Relaxed structures: CO2

In CO2, one C atom in 9 was replaced by B, Ga or Ge. All runs used one cell of 27 atoms, in which the atoms and the lattice relaxed.

B substituting for C in CO2 (P3121), 1 in 9, spin-polarized, relaxed in PBEsol (VASP):
27
Lattice="4.0837 -0.0271 4.6062 -2.064 3.5232 4.6049 -2.0189 -3.4994 4.6066" pbc="T T T"
C -0.978 1.644 3.065
O 0.328 1.378 3.508
O 0.409 -1.318 4.085
O -1.696 2.158 4.16
B -0.927 -1.599 4.608
O 2.726 -0.389 5.066
O -1.374 -0.319 5.151
O -0.952 -2.577 5.69
O 1.023 0.975 5.674
C -2.174 0.037 6.15
C 1.89 -0.022 6.128
O 1.015 -1.026 6.547
O -0.97 2.42 6.533
O 0.645 -3.164 7.242
O 2.653 0.362 7.247
O -1.435 0.39 7.301
C 1.112 -1.902 7.651
C -0.945 1.653 7.714
O 2.347 -2.106 8.101
O 0.37 1.361 8.141
O 0.351 -1.381 8.739
C -0.936 -1.631 9.194
C 1.09 1.876 9.223
O -1.338 -0.381 9.661
O 1.014 1.014 10.327
C -2.192 -0.004 10.742
O 1.019 -1.017 11.193

Ga substituting for C in CO2 (P3121), 1 in 9, spin-polarized, relaxed in PBEsol (VASP):
27
Lattice="4.2316 -0.1715 4.6299 -2.292 3.6575 4.6536 -2.0264 -3.5397 4.6811" pbc="T T T"
C -1.213 1.762 3.098
O 0.128 1.459 3.519
O 0.688 -1.04 3.861
O -1.929 2.27 4.204
Ga -0.753 -1.539 4.827
O 2.894 -0.506 5.148
O -1.508 -0.049 5.45
O 1.062 0.829 5.551
O -0.897 -3.027 5.823
C 1.93 -0.111 6.087
C -2.382 0.218 6.372
O 1.02 -1.179 6.456
O -0.749 2.124 6.5
O 0.733 -3.355 7.327
O 2.534 0.331 7.301
O -1.815 0.557 7.625
C 1.107 -2.028 7.652
C -0.999 1.712 7.785
O 2.297 -2.128 8.121
O 0.236 1.247 8.382
O 0.242 -1.432 8.645
C -0.987 -1.688 9.212
C 1.004 1.841 9.361
O -1.279 -0.464 9.825
O 0.969 1.065 10.538
C -2.231 -0.193 10.859
O 0.974 -1.085 11.32

Ge substituting for C in CO2 (P3121), 1 in 9, relaxed in PBEsol (VASP):
27
Lattice="4.2136 -0.1224 4.6628 -2.2017 3.6109 4.6529 -2.009 -3.5211 4.6696" pbc="T T T"
C -1.098 1.71 3.112
O 0.221 1.434 3.564
O 0.654 -1.088 3.981
O -1.842 2.242 4.179
Ge -0.847 -1.557 4.723
O 2.864 -0.479 5.149
O -1.372 -0.064 5.414
O 1.112 0.902 5.664
O -0.937 -2.893 5.807
C 1.956 -0.077 6.139
C -2.305 0.18 6.345
O 1.03 -1.126 6.528
O -0.808 2.206 6.524
O 0.666 -3.283 7.349
O 2.651 0.323 7.333
O -1.719 0.526 7.587
C 1.09 -1.984 7.672
C -0.92 1.683 7.787
O 2.333 -2.165 8.091
O 0.326 1.279 8.316
O 0.333 -1.408 8.733
C -0.926 -1.652 9.266
C 1.079 1.848 9.353
O -1.246 -0.418 9.84
O 1.023 1.021 10.496
C -2.176 -0.142 10.875
O 1.101 -1.087 11.314
